Computed properties of Sr2ZnN2O8 (C2/m)

Sr2ZnN2O8 was derived from Sr2CuP2O8 (C2/m) by replacing P by N, then replacing Cu by Zn.

VASP relaxed the cell in HSE06, with PBE PAW potentials (N, O, Zn, Sr_sv), a 520 eV cutoff, Gaussian smearing of 0.02 eV, 25% exact exchange screened at 0.2 1/Å, and energies, forces and stresses corrected to twice the k-points along each axis by r2SCAN's change. A copy was also relaxed with r2SCAN (VASP) and the machine-learned potential MACE-MPA-0.

Computing times, on virtual CPUs of a shared Intel Xeon server
Method | k-points | One run
HSE06 (VASP) | 3×3×2 | 4.2 min on 16 CPUs
r2SCAN (VASP) | 6×6×4 | 3.5 min on 8 CPUs
MACE-MPA-0 | n/a | under 1 s on 1 CPU
One run is the wall time to compute the 13-atom cell from scratch, at fixed geometry with those k-points, plus any analysis of its bands, orbitals and charges, which differs between methods. Semilocal runs correct the energies, forces and stresses of HSE06 (VASP) for a coarse k-mesh, and a single run's time leaves them out.

The HSE06 k-mesh is coarse, which can put its gap about 0.1 eV off.

The crystal is monoclinic (C2/m). Its primitive cell in extended XYZ format, in Å:
13
Lattice="5.7451 -2.4284 0.1914 5.7451 2.4284 0.1914 -1.6469 0 6.0697" pbc="T T T"
O 1.777 0 4.071
O 8.066 0 2.381
O 3.993 0 4.307
O 5.851 0 2.145
O 7.173 -1.123 0.692
O 2.671 1.123 5.76
O 2.671 -1.123 5.76
O 7.173 1.123 0.692
N 2.827 0 4.954
N 7.017 0 1.498
Zn 0 0 0
Sr 3.247 0 1.846
Sr 6.597 0 4.607

Zn has 4 O at 2.00 Å; N has 4 O at 1.33 to 1.39 Å.

Property | HSE06 | r2SCAN | MACE-MPA-0
Band gap (eV) | 5.00 | 3.58 | n/a
Formation energy (eV/atom) | −1.268 | −1.352 | n/a
Volume per atom (Å³) | 13.15 | 13.11 | 13.94
Harmonic-mean electron mass (m_e) | n/a | 0.592 | n/a
Harmonic-mean hole mass (m_e) | n/a | 1.51 | n/a

In HSE06 the gap is indirect.

At 0 K, MACE-MPA-0 finds it unstable against strain.